Relaxed structures: WMoSiN

In WMoSiN, every Mo atom was replaced by V, Cr or Ta. Each began in the structure of WMoSiN, and the atoms and the lattice relaxed within its symmetry.

WMoSiN (Pmm2), relaxed in LDA (VASP):
{"group": "Pmm2", "cell": {"a": 2.775, "b": 2.945, "c": 6.104}, "sites": [["Mo", "1d", 0.5, 0.5, 0.2319], ["N", "1b", 0, 0.5, 0.5024], ["Si", "1a", 0, 0, 0.9796], ["W", "1c", 0.5, 0, 0.6194]]}

WMoSiN (Pmm2), relaxed in revPBE (SIESTA):
{"group": "Pmm2", "cell": {"a": 2.827, "b": 2.991, "c": 6.181}, "sites": [["Mo", "1d", 0.5, 0.5, 0.2304], ["N", "1b", 0, 0.5, 0.5027], ["Si", "1a", 0, 0, 0.9797], ["W", "1c", 0.5, 0, 0.6205]]}

WVSiN (Pmm2), relaxed in LDA (VASP) (doubtful):
{"group": "Pmm2", "cell": {"a": 2.72, "b": 2.846, "c": 6.109}, "sites": [["N", "1b", 0, 0.5, 0.4891], ["Si", "1a", 0, 0, 0.9829], ["V", "1d", 0.5, 0.5, 0.2412], ["W", "1c", 0.5, 0, 0.6201]]}

WVSiN (Pmm2), relaxed in revPBE (SIESTA) (doubtful):
{"group": "Pmm2", "cell": {"a": 2.772, "b": 2.883, "c": 6.248}, "sites": [["N", "1b", 0, 0.5, 0.4903], ["Si", "1a", 0, 0, 0.9807], ["V", "1d", 0.5, 0.5, 0.2404], ["W", "1c", 0.5, 0, 0.6219]]}

WCrSiN (Pmm2), spin-polarized, relaxed in LDA (VASP):
{"group": "Pmm2", "cell": {"a": 2.722, "b": 2.871, "c": 5.835}, "sites": [["Cr", "1d", 0.5, 0.5, 0.2346], ["N", "1b", 0, 0.5, 0.4847], ["Si", "1a", 0, 0, 0.9975], ["W", "1c", 0.5, 0, 0.6166]]}

WCrSiN (Pmm2), spin-polarized, relaxed in revPBE (SIESTA) (doubtful):
{"group": "Pmm2", "cell": {"a": 2.773, "b": 2.885, "c": 6.069}, "sites": [["Cr", "1d", 0.5, 0.5, 0.237], ["N", "1b", 0, 0.5, 0.4878], ["Si", "1a", 0, 0, 0.9898], ["W", "1c", 0.5, 0, 0.6187]]}

WTaSiN (Pmm2), relaxed in LDA (VASP):
{"group": "Pmm2", "cell": {"a": 2.776, "b": 2.839, "c": 6.545}, "sites": [["N", "1b", 0, 0.5, 0.5029], ["Si", "1a", 0, 0, 0.9639], ["Ta", "1d", 0.5, 0.5, 0.2396], ["W", "1c", 0.5, 0, 0.6269]]}

WTaSiN (Pmm2), relaxed in revPBE (SIESTA):
{"group": "Pmm2", "cell": {"a": 2.829, "b": 2.888, "c": 6.624}, "sites": [["N", "1b", 0, 0.5, 0.5026], ["Si", "1a", 0, 0, 0.9645], ["Ta", "1d", 0.5, 0.5, 0.2385], ["W", "1c", 0.5, 0, 0.6277]]}

WCrSiN (Pmm2), held on the lattice of WMoSiN, spin-polarized, relaxed in PBE (Quantum ESPRESSO):
{"group": "Pmm2", "cell": {"a": 2.809, "b": 2.985, "c": 6.161}, "sites": [["Cr", "1d", 0.5, 0.5, 0.2395], ["N", "1b", 0, 0.5, 0.4893], ["Si", "1a", 0, 0, 0.9918], ["W", "1c", 0.5, 0, 0.6127]]}

WCrSiN (Pmm2), held on the lattice of WMoSiN, spin-polarized, relaxed in LDA (VASP) (doubtful):
{"group": "Pmm2", "cell": {"a": 2.775, "b": 2.946, "c": 6.101}, "sites": [["Cr", "1d", 0.5, 0.5, 0.2403], ["N", "1b", 0, 0.5, 0.4851], ["Si", "1a", 0, 0, 0.9971], ["W", "1c", 0.5, 0, 0.6108]]}

WCrSiN (Pmm2), held on the lattice of WMoSiN, spin-polarized, relaxed in revPBE (SIESTA):
{"group": "Pmm2", "cell": {"a": 2.827, "b": 2.991, "c": 6.181}, "sites": [["Cr", "1d", 0.5, 0.5, 0.239], ["N", "1b", 0, 0.5, 0.4913], ["Si", "1a", 0, 0, 0.989], ["W", "1c", 0.5, 0, 0.614]]}
